Crystal record: In2Ga4P5As (Cm)

The starting structure is that of GaP (P6_3mc), with 1/3 of the Ga replaced by In and 1/6 of the P replaced by As in one ordered arrangement.

Method
The geometry is from PBEsol (VASP, 450 eV cutoff) under symmetry constraints. Single-point runs followed with the hybrid HSE06@PBE (GPAW). Values from the machine-learned potential PET-OMAD-S+D3(BJ) follow a separate relaxation.

Computing times, on virtual CPUs of a shared server
Method | k-points | One run
PBEsol (VASP) | 7×4×3 | not given
HSE06@PBE (GPAW) | 4×2×2 | 4.6 min on 2 CPUs
PET-OMAD-S+D3(BJ) | n/a | under 1 s on 1 CPU
One run is the wall time to compute the 12-atom cell from scratch, at fixed geometry with those k-points, plus any analysis of its bands, orbitals and charges, which differs between methods.

The formation energy's elemental references include orthorhombic P.

Structure
data_In2Ga4P5As
_symmetry_space_group_name_H-M 'Cm'
_symmetry_Int_Tables_number 8
_cell_length_a 20.618
_cell_length_b 3.952
_cell_length_c 6.533
_cell_angle_alpha 90
_cell_angle_beta 90.02
_cell_angle_gamma 90
loop_
_atom_site_label
_atom_site_fract_x
_atom_site_fract_y
_atom_site_fract_z
P1 0.5566 0 0.6066
P2 0.7701 0 0.1341
P3 0.8868 0 0.6086
P4 0.1186 0 0.1379
P5 0.2226 0 0.6323
Ga1 0.4441 0 0.509
Ga2 0.7754 0 0.5001
Ga3 0.1134 0 0.4995
Ga4 0.2224 0 0.0013
As1 0.4459 0 0.1394
In1 0.5613 0 0.9929
In2 0.8829 0 0.9943

Properties
Method | Band gap (eV) | Formation energy (eV/atom) | Volume per atom (Å³) | Bulk modulus (GPa)
PBEsol | 0.51 | −0.283 | 22.18 | n/a
HSE06@PBE | 1.32 | n/a | n/a | n/a
PET-OMAD-S+D3(BJ) | n/a | −0.253 | 21.59 | 76

In PBEsol the gap is direct; the valence edge is mainly As p and P p; the conduction edge is mainly Ga s and P s. The tight-binding model GFN1-xTB has no result, as it failed a test of convergence.

Stability
At 0 K, PET-OMAD-S+D3(BJ) finds no imaginary vibration in a supercell of 48 atoms.